Relaxed structures: TiTaMo2

In TiTaMo2, every Mo atom was replaced by Cu or Nb. Each began in the structure of TiTaMo2, and the atoms and the lattice relaxed within its symmetry.

TiTaMo2 (Fm-3m), relaxed in PBEsol (Quantum ESPRESSO):
{"group": "Fm-3m", "cell": {"a": 6.322}, "sites": [["Mo", "8c", 0.25, 0.25, 0.25], ["Ta", "4a", 0, 0, 0], ["Ti", "4b", 0, 0, 0.5]]}

TiTaMo2 (Fm-3m), relaxed in LDA (GPAW):
{"group": "Fm-3m", "cell": {"a": 6.271}, "sites": [["Mo", "8c", 0.25, 0.25, 0.25], ["Ta", "4a", 0, 0, 0], ["Ti", "4b", 0, 0, 0.5]]}

TiTaCu2 (Fm-3m), unstable to distortion according to a learned potential, relaxed in PBEsol (Quantum ESPRESSO):
{"group": "Fm-3m", "cell": {"a": 6.107}, "sites": [["Cu", "8c", 0.25, 0.25, 0.25], ["Ta", "4a", 0, 0, 0], ["Ti", "4b", 0, 0, 0.5]]}

TiTaCu2 (Fm-3m), unstable to distortion according to a learned potential, relaxed in LDA (GPAW):
{"group": "Fm-3m", "cell": {"a": 6.055}, "sites": [["Cu", "8c", 0.25, 0.25, 0.25], ["Ta", "4a", 0, 0, 0], ["Ti", "4b", 0, 0, 0.5]]}

TiTaNb2 (Fm-3m), relaxed in PBEsol (Quantum ESPRESSO):
{"group": "Fm-3m", "cell": {"a": 6.506}, "sites": [["Nb", "8c", 0.25, 0.25, 0.25], ["Ta", "4a", 0, 0, 0], ["Ti", "4b", 0, 0, 0.5]]}

TiTaNb2 (Fm-3m), relaxed in LDA (GPAW):
{"group": "Fm-3m", "cell": {"a": 6.446}, "sites": [["Nb", "8c", 0.25, 0.25, 0.25], ["Ta", "4a", 0, 0, 0], ["Ti", "4b", 0, 0, 0.5]]}

TiTaNb2 (Fm-3m), relaxed in r2SCAN (VASP):
{"group": "Fm-3m", "cell": {"a": 6.589}, "sites": [["Nb", "8c", 0.25, 0.25, 0.25], ["Ta", "4a", 0, 0, 0], ["Ti", "4b", 0, 0, 0.5]]}

TiTaNb2 (Fm-3m), held on the lattice of TiTaMo2, relaxed in PBEsol (Quantum ESPRESSO):
{"group": "Fm-3m", "cell": {"a": 6.322}, "sites": [["Nb", "8c", 0.25, 0.25, 0.25], ["Ta", "4a", 0, 0, 0], ["Ti", "4b", 0, 0, 0.5]]}

TiTaNb2 (Fm-3m), held on the lattice of TiTaMo2, relaxed in LDA (GPAW):
{"group": "Fm-3m", "cell": {"a": 6.271}, "sites": [["Nb", "8c", 0.25, 0.25, 0.25], ["Ta", "4a", 0, 0, 0], ["Ti", "4b", 0, 0, 0.5]]}
